Relaxed structures: ScAlO3

Films of ScAlO3 with (001) faces were cut to different thicknesses. Each has the bulk's composition, and bare surfaces. Indices refer to the conventional cell of the ordered crystal (C2/m). The in-plane lattice was held at the bulk's, and all atoms relaxed.

ScAlO3 (C2/m), relaxed in PBE (Quantum ESPRESSO):
{"group": "C2/m", "cell": {"a": 11.016, "b": 3.015, "c": 6.616, "beta": 105.43}, "sites": [["Al", "4i", 0.159, 0.5, 0.3455], ["O", "4i", 0.0077, 0.5, 0.7835], ["O", "4i", 0.1607, 0, 0.5227], ["O", "4i", 0.2089, 0, 0.1553], ["Sc", "4i", 0.1285, 0, 0.8259]]}

The (001) surface of ScAlO3 (C2/m), 12.8 Å film, relaxed in PBE (Quantum ESPRESSO):
20
Lattice="3.0148 0 0 -1.5074 5.5083 0 0 0 23.8049" pbc="T T F"
O 1.507 3.242 6.601
O 1.507 0.364 6.754
Sc 0 1.704 6.795
Al 0 4.282 7.63
O 0 2.516 8.656
O 1.507 4.613 8.81
Al 1.507 2.891 9.741
O 1.507 1.275 10.561
Sc 0 0.02 10.767
O 0 3.788 10.916
O 1.507 5.244 12.889
Sc 0 3.503 13.038
O 1.507 2.249 13.243
Al 1.507 0.632 14.063
O 0 4.418 14.995
O 0 1.008 15.149
Al 1.507 4.75 16.175
Sc 0 1.819 17.01
O 1.507 3.159 17.051
O 1.507 0.281 17.204

The (001) surface of ScAlO3 (C2/m), 19.2 Å film, relaxed in PBE (Quantum ESPRESSO):
30
Lattice="3.0148 0 0 -1.5074 5.5083 0 0 0 30.2019" pbc="T T F"
O 1.507 3.25 6.609
O 1.507 0.371 6.762
Sc 0 1.712 6.801
Al 0 4.29 7.64
O 0 2.518 8.663
O 1.507 4.618 8.82
Al 1.507 2.895 9.745
O 1.507 1.283 10.578
Sc 0 0.026 10.786
O 0 3.787 10.92
O 1.507 5.238 12.898
Sc 0 3.486 13.031
O 1.507 2.233 13.302
Al 1.507 0.618 14.111
O 0 4.375 14.959
O 0 0.91 15.243
Al 1.507 4.667 16.09
O 1.507 3.052 16.9
Sc 0 1.799 17.171
O 1.507 0.047 17.304
O 0 1.498 19.282
Sc 0 5.26 19.416
O 1.507 4.002 19.624
Al 1.507 2.391 20.457
O 1.507 0.667 21.382
O 0 2.767 21.539
Al 0 0.995 22.562
Sc 0 3.573 23.401
O 1.507 4.914 23.44
O 1.507 2.035 23.593
